Relaxed structures: Ta2NbN3

In Ta2NbN3, a fraction x of the Ta atoms was replaced by V. Every composition used one cell of 12 atoms with 4 of these sites, and the atoms and the lattice relaxed.

Ta2NbN3 (P-62m), relaxed in TPSS (VASP):
{"group": "P-62m", "cell": {"a": 5.237, "c": 5.874}, "sites": [["N", "6i", 0, 0.3904, 0.2548], ["Nb", "2c", "1/3", "2/3", 0], ["Ta", "2d", "1/3", "2/3", 0.5], ["Ta", "2e", 0, 0, 0.2543]]}

Ta2NbN3 (P-62m), relaxed in PBE (SIESTA):
{"group": "P-62m", "cell": {"a": 5.239, "c": 5.848}, "sites": [["N", "6i", 0, 0.3903, 0.2525], ["Nb", "2c", "1/3", "2/3", 0], ["Ta", "2d", "1/3", "2/3", 0.5], ["Ta", "2e", 0, 0, 0.2531]]}

Ta3VNb2N6 (P31m), relaxed in PBEsol (VASP):
{"group": "P31m", "cell": {"a": 5.139, "c": 5.756}, "sites": [["N", "3c", 0, 0.3772, 0.7482], ["N", "3c", 0, 0.3913, 0.2518], ["Nb", "2b", "1/3", "2/3", 0.998], ["Ta", "1a", 0, 0, 0.2537], ["Ta", "2b", "1/3", "2/3", 0.5027], ["V", "1a", 0, 0, 0.745]]}

Ta3VNb2N6 (P31m), relaxed in TPSS (VASP):
{"group": "P31m", "cell": {"a": 5.193, "c": 5.835}, "sites": [["N", "3c", 0, 0.3764, 0.7447], ["N", "3c", 0, 0.3895, 0.2554], ["Nb", "2b", "1/3", "2/3", 0.998], ["Ta", "1a", 0, 0, 0.2573], ["Ta", "2b", "1/3", "2/3", 0.5029], ["V", "1a", 0, 0, 0.7405]]}

TaVNbN3 (P3), relaxed in TPSS (VASP):
{"group": "P3", "cell": {"a": 5.145, "c": 5.751}, "sites": [["N", "3d", 0.0039, 0.3782, 0.741], ["N", "3d", 0.004, 0.393, 0.2589], ["Nb", "1b", "1/3", "2/3", 0.9967], ["Nb", "1c", "2/3", "1/3", 0.9982], ["Ta", "1a", 0, 0, 0.254], ["Ta", "1c", "2/3", "1/3", 0.5028], ["V", "1a", 0, 0, 0.7469], ["V", "1b", "1/3", "2/3", 0.5018]]}

TaVNbN3 (P3), relaxed in PBE (SIESTA):
{"group": "P3", "cell": {"a": 5.145, "c": 5.73}, "sites": [["N", "3d", 0.0034, 0.3782, 0.7435], ["N", "3d", 0.0036, 0.3929, 0.2563], ["Nb", "1b", "1/3", "2/3", 0.9965], ["Nb", "1c", "2/3", "1/3", 0.9981], ["Ta", "1a", 0, 0, 0.2534], ["Ta", "1c", "2/3", "1/3", 0.5029], ["V", "1a", 0, 0, 0.748], ["V", "1b", "1/3", "2/3", 0.5017]]}

TaV3Nb2N6 (P-6), relaxed in PBEsol (VASP):
{"group": "P-6", "cell": {"a": 5.036, "c": 5.634}, "sites": [["N", "6l", 0.005, 0.3787, 0.2565], ["Nb", "1c", "1/3", "2/3", 0], ["Nb", "1e", "2/3", "1/3", 0], ["Ta", "1f", "2/3", "1/3", 0.5], ["V", "1d", "1/3", "2/3", 0.5], ["V", "2g", 0, 0, 0.2569]]}

TaV3Nb2N6 (P-6), relaxed in TPSS (VASP):
{"group": "P-6", "cell": {"a": 5.092, "c": 5.718}, "sites": [["N", "6l", 0.0046, 0.3775, 0.2596], ["Nb", "1c", "1/3", "2/3", 0], ["Nb", "1e", "2/3", "1/3", 0], ["Ta", "1f", "2/3", "1/3", 0.5], ["V", "1d", "1/3", "2/3", 0.5], ["V", "2g", 0, 0, 0.2606]]}

TaV3Nb2N6 (P-6), relaxed in PBE (SIESTA):
{"group": "P-6", "cell": {"a": 5.088, "c": 5.701}, "sites": [["N", "6l", 0.004, 0.3774, 0.2569], ["Nb", "1c", "1/3", "2/3", 0], ["Nb", "1e", "2/3", "1/3", 0], ["Ta", "1f", "2/3", "1/3", 0.5], ["V", "1d", "1/3", "2/3", 0.5], ["V", "2g", 0, 0, 0.2574]]}

V2NbN3 (P-62m), relaxed in PBEsol (VASP):
{"group": "P-62m", "cell": {"a": 4.985, "c": 5.513}, "sites": [["N", "6i", 0, 0.3783, 0.2622], ["Nb", "2c", "1/3", "2/3", 0], ["V", "2d", "1/3", "2/3", 0.5], ["V", "2e", 0, 0, 0.2565]]}

V2NbN3 (P-62m), relaxed in TPSS (VASP):
{"group": "P-62m", "cell": {"a": 5.043, "c": 5.599}, "sites": [["N", "6i", 0, 0.377, 0.2647], ["Nb", "2c", "1/3", "2/3", 0], ["V", "2d", "1/3", "2/3", 0.5], ["V", "2e", 0, 0, 0.2566]]}

V2NbN3 (P-62m), relaxed in PBE (SIESTA):
{"group": "P-62m", "cell": {"a": 5.04, "c": 5.586}, "sites": [["N", "6i", 0, 0.3771, 0.2619], ["Nb", "2c", "1/3", "2/3", 0], ["V", "2d", "1/3", "2/3", 0.5], ["V", "2e", 0, 0, 0.2565]]}
